Tetragonal Zn4Sb2S from first principles

Zn4Sb2S was derived from Ca4Sb2S (I4/mmm) by replacing Ca by Cd, then replacing Cd by Zn.

How was it computed?
The geometry is from r2SCAN (our DFT code, 500 eV cutoff) under symmetry constraints. Values from PBEsol (GPAW) and the machine-learned potential PET-MAD-S 1.6 follow a separate relaxation.

Computing times, on virtual CPUs of a shared AMD EPYC server
Method | k-points | One run
r2SCAN (our DFT code) | 8×8×8 | 40 s on 1 CPU
r2SCAN (VASP) | 8×8×8 | not given
PBEsol (GPAW) | 8×8×8 | not given
r2SCAN+SOC (our DFT code) | 8×8×8 | 62 s on 4 CPUs
HSE06 (our DFT code) | 7×7×7 | 32 s on 8 CPUs
PET-MAD-S 1.6 | n/a | under 1 s on 1 CPU
One run is the wall time to compute the 7-atom cell from scratch, at fixed geometry with those k-points, plus any analysis of its bands, orbitals and charges, which differs between methods.

A machine-learned potential finds that this structure, once disturbed, distorts and gains at least 250 meV per atom. The formation energy's elemental references include the S8 molecule. The density of states is a broadened average over interpolated bands, and can be 20% or more from the value at the Fermi level itself.

Where are the atoms?
The crystal is tetragonal (I4/mmm). Its primitive cell in JSON:
{"lattice_angstrom": [[0.0, -4.883, 0.0], [-4.883, 0.0, 0.0], [2.4415, -2.4415, -6.5756]], "species": ["S", "Zn", "Zn", "Zn", "Zn", "Sb", "Sb"], "fractional": [[0.0, 0.0, 0.0], [0.5, 0.0, 0.0], [0.0, 0.5, 0.0], [0.1771, 0.8229, 0.6459], [0.8229, 0.1771, 0.3541], [0.3702, 0.6298, 0.2596], [0.6298, 0.3702, 0.7404]]}

What does the calculation predict?
Property | Method and value
Formation energy (eV/atom) | r2SCAN gives 0.112, PBEsol gives 0.153, PET-MAD-S 1.6 gives 0.095
Volume per atom (Å³) | r2SCAN gives 22.40, PBEsol gives 21.58, PET-MAD-S 1.6 gives 22.26
Density of states at E_F (states/eV per atom) | r2SCAN gives 0.35, PBEsol gives 0.38

It has no band gap in r2SCAN. It has none in HSE06 either.

What is known of its stability?
At 0 K, PET-MAD-S 1.6 finds it unstable, with imaginary vibration at the zone centre (down to 90i cm⁻¹). In r2SCAN it is unstable against its elements.